Relaxed structures: Si2SnGe

Biaxial strain was applied to Si2SnGe in the (0001) plane. Positive strain is tensile. The atoms and the rest of the lattice relaxed, so that the only stress is the imposed one.

Si2SnGe (P31m), relaxed in PBEsol:
{"group": "P31m", "cell": {"a": 7.03, "c": 6.699}, "sites": [["Ge", "1a", 0, 0, 0.2862], ["Ge", "2b", "1/3", "2/3", 0.7093], ["Si", "3c", 0, 0.3206, 0.1732], ["Si", "3c", 0, 0.3467, 0.8215], ["Sn", "1a", 0, 0, 0.6816], ["Sn", "2b", "1/3", "2/3", 0.3147]]}

Si2SnGe (P31m), -1% biaxial strain in the (0001) plane, relaxed in PBEsol:
{"group": "P31m", "cell": {"a": 6.96, "c": 6.724}, "sites": [["Ge", "1a", 0, 0, 0.2871], ["Ge", "2b", "1/3", "2/3", 0.7086], ["Si", "3c", 0, 0.3208, 0.1722], ["Si", "3c", 0, 0.3466, 0.8223], ["Sn", "1a", 0, 0, 0.6803], ["Sn", "2b", "1/3", "2/3", 0.3161]]}

Si2SnGe (P31m), -2% biaxial strain in the (0001) plane, relaxed in PBEsol:
{"group": "P31m", "cell": {"a": 6.889, "c": 6.751}, "sites": [["Ge", "1a", 0, 0, 0.2878], ["Ge", "2b", "1/3", "2/3", 0.7078], ["Si", "3c", 0, 0.3211, 0.1711], ["Si", "3c", 0, 0.3464, 0.8231], ["Sn", "1a", 0, 0, 0.6787], ["Sn", "2b", "1/3", "2/3", 0.3177]]}

Si2SnGe (P31m), -3% biaxial strain in the (0001) plane, relaxed in PBEsol:
{"group": "P31m", "cell": {"a": 6.819, "c": 6.788}, "sites": [["Ge", "1a", 0, 0, 0.2891], ["Ge", "2b", "1/3", "2/3", 0.7068], ["Si", "3c", 0, 0.3213, 0.1693], ["Si", "3c", 0, 0.3462, 0.8244], ["Sn", "1a", 0, 0, 0.6773], ["Sn", "2b", "1/3", "2/3", 0.3194]]}

Si2SnGe (P31m), -3% biaxial strain in the (0001) plane, other dimensions held, relaxed in PBEsol:
{"group": "P31m", "cell": {"a": 6.819, "c": 6.699}, "sites": [["Ge", "1a", 0, 0, 0.2882], ["Ge", "2b", "1/3", "2/3", 0.7075], ["Si", "3c", 0, 0.3212, 0.1707], ["Si", "3c", 0, 0.3464, 0.8231], ["Sn", "1a", 0, 0, 0.678], ["Sn", "2b", "1/3", "2/3", 0.3186]]}
